Computed properties of W9Zr (P-6m2)

This crystal was derived from Hf9Zr (P-6m2; itself made from Hf by substitution) by replacing Hf by W.

PBEsol: plane-wave DFT (VASP), gave the structure
PET-MAD-S 1.6: machine-learned potential, relaxed for itself
r2SCAN: meta-GGA DFT (VASP), at the PBEsol geometry

Computing times, on virtual CPUs of a shared server
Method | k-points | One run
PBEsol (VASP) | 13×13×2 | 2.4 min on 6 CPUs
r2SCAN (VASP) | 13×13×2 | 9.5 min on 4 CPUs
PET-MAD-S 1.6 | n/a | under 1 s on 1 CPU
One run is the wall time to compute the 10-atom cell from scratch, at fixed geometry with those k-points, plus any analysis of its bands, orbitals and charges, which differs between methods.

A machine-learned potential finds that this structure, once disturbed, distorts and gains at least 473 meV per atom. The density of states is a broadened average over interpolated bands, and can be 20% or more from the value at the Fermi level itself.

The crystal is hexagonal (P-6m2). Its primitive cell in extended XYZ format, in Å:
10
Lattice="2.7644 0 0 -1.3822 2.394 0 0 0 24.9191" pbc="T T T"
Zr 0 0 0
W 0 1.596 2.683
W 0 0 5.13
W 0 1.596 7.572
W 0 0 10.017
W 0 1.596 12.46
W 0 0 14.902
W 0 1.596 17.347
W 0 0 19.789
W 0 1.596 22.236

At 0 K, PET-MAD-S 1.6 finds it unstable, with imaginary vibration at the zone centre (down to 44i cm⁻¹). In PBEsol it is unstable against its elements.

Formation energy (eV/atom): PBEsol gives 0.516, PET-MAD-S 1.6 gives 0.596
Volume per atom (Å³): PBEsol gives 16.49, PET-MAD-S 1.6 gives 16.77
Density of states at E_F (states/eV per atom): PBEsol gives 1.01, r2SCAN gives 0.92

It has no band gap in PBEsol, and the states at the Fermi level are mainly W d.